Relaxed structures: In3GaN4

Shear strain was applied to In3GaN4 between [001] and [010]. The strain is the decrease of the right angle between them, in hundredths of a radian. Indices refer to the conventional cell of the ordered crystal (Pm). Only the atoms relaxed in the strained cells.

In3GaN4 (Pm), relaxed in r2SCAN+D4 (VASP):
{"group": "Pm", "cell": {"a": 5.581, "b": 3.442, "c": 5.994, "beta": 90.11}, "sites": [["Ga", "1a", 0.0021, 0, 0.8351], ["In", "1a", 0.501, 0, 0.1591], ["In", "1b", 0.0007, 0.5, 0.3344], ["In", "1b", 0.5003, 0.5, 0.6732], ["N", "1a", 0.3508, 0, 0.8314], ["N", "1a", 0.8874, 0, 0.1441], ["N", "1b", 0.3856, 0.5, 0.3355], ["N", "1b", 0.892, 0.5, 0.6872]]}

In3GaN4 (Pm), +1.5% shear strain between [001] and [010], relaxed in PBEsol (VASP):
8
Lattice="-0.0091 -0.0001 -5.5863 0.0258 3.4408 0 5.9884 0.0449 -0.001" pbc="T T T"
N 0.854 0.011 -4.956
N 4.121 1.763 -4.984
In 0.949 0.009 -2.8
In 4.039 1.759 -2.799
N 2.019 1.722 -2.15
N 5.001 3.472 -1.96
Ga 5 0.04 -0.015
In 2.016 1.726 -0.003

In3GaN4 (Pm), +1.5% shear strain between [001] and [010], relaxed in r2SCAN+D4 (VASP):
8
Lattice="-0.0104 -0.0001 -5.5815 0.0258 3.4412 0 5.9941 0.045 0.0004" pbc="T T T"
N 0.854 0.01 -4.953
N 4.122 1.762 -4.979
In 0.949 0.01 -2.797
In 4.043 1.76 -2.793
N 2.02 1.723 -2.152
N 5.006 3.473 -1.957
Ga 5.006 0.038 -0.011
In 2.018 1.726 -0.004

In3GaN4 (Pm), +1.5% shear strain between [001] and [010], relaxed in LDA (CP2K):
8
Lattice="-0.0096 -0.0001 -5.57 0.0257 3.4199 0 5.9584 0.0447 -0.0004" pbc="T T T"
N 4.099 1.751 -4.966
N 0.85 0.01 -4.939
In 0.943 0.01 -2.795
In 4.018 1.748 -2.794
N 2.008 1.713 -2.141
N 4.976 3.451 -1.952
Ga 4.974 0.039 -0.014
In 2.007 1.716 -0.005

In3GaN4 (Pm), +3% shear strain between [001] and [010], relaxed in PBEsol (VASP):
8
Lattice="-0.0091 -0.0001 -5.5863 0.0516 3.4408 0 5.9884 0.0899 -0.001" pbc="T T T"
N 0.854 0.022 -4.956
N 4.133 1.805 -4.984
In 0.949 0.018 -2.8
In 4.052 1.797 -2.799
N 2.032 1.724 -2.151
N 5.027 3.503 -1.96
Ga 5 0.08 -0.015
In 2.029 1.733 -0.003

In3GaN4 (Pm), +3% shear strain between [001] and [010], relaxed in r2SCAN+D4 (VASP):
8
Lattice="-0.0104 -0.0001 -5.5815 0.0516 3.4412 0 5.9941 0.0899 0.0004" pbc="T T T"
N 0.854 0.02 -4.953
N 4.135 1.804 -4.979
In 0.948 0.019 -2.797
In 4.055 1.799 -2.792
N 2.033 1.725 -2.152
N 5.032 3.505 -1.957
Ga 5.006 0.078 -0.011
In 2.03 1.731 -0.004

In3GaN4 (Pm), +3% shear strain between [001] and [010], relaxed in LDA (CP2K):
8
Lattice="-0.0096 -0.0001 -5.57 0.0513 3.4199 0 5.9584 0.0894 -0.0004" pbc="T T T"
N 4.111 1.793 -4.966
N 0.85 0.021 -4.939
In 0.943 0.019 -2.795
In 4.031 1.787 -2.794
N 2.022 1.715 -2.141
N 5.002 3.482 -1.952
Ga 4.974 0.079 -0.014
In 2.02 1.722 -0.005

In3GaN4 (Pm), +4.5% shear strain between [001] and [010], relaxed in PBEsol (VASP):
8
Lattice="-0.0091 -0.0002 -5.5863 0.0774 3.4408 0 5.9884 0.1348 -0.001" pbc="T T T"
N 0.854 0.032 -4.956
N 4.145 1.847 -4.984
In 0.949 0.027 -2.8
In 4.065 1.836 -2.799
N 2.046 1.726 -2.151
N 5.053 3.535 -1.96
Ga 5 0.12 -0.015
In 2.041 1.739 -0.004

In3GaN4 (Pm), +4.5% shear strain between [001] and [010], relaxed in r2SCAN+D4 (VASP):
8
Lattice="-0.0104 -0.0002 -5.5815 0.0774 3.4412 0 5.9941 0.1349 0.0004" pbc="T T T"
N 0.854 0.031 -4.953
N 4.147 1.847 -4.978
In 0.948 0.027 -2.797
In 4.068 1.838 -2.792
N 2.046 1.726 -2.152
N 5.058 3.536 -1.957
Ga 5.007 0.12 -0.011
In 2.043 1.737 -0.004

In3GaN4 (Pm), +4.5% shear strain between [001] and [010], relaxed in LDA (CP2K):
8
Lattice="-0.0096 -0.0002 -5.57 0.077 3.4199 0 5.9584 0.134 -0.0004" pbc="T T T"
N 4.123 1.835 -4.966
N 0.85 0.032 -4.939
In 0.943 0.028 -2.795
In 4.044 1.825 -2.794
N 2.035 1.716 -2.141
N 5.028 3.514 -1.952
Ga 4.974 0.119 -0.014
In 2.033 1.728 -0.006
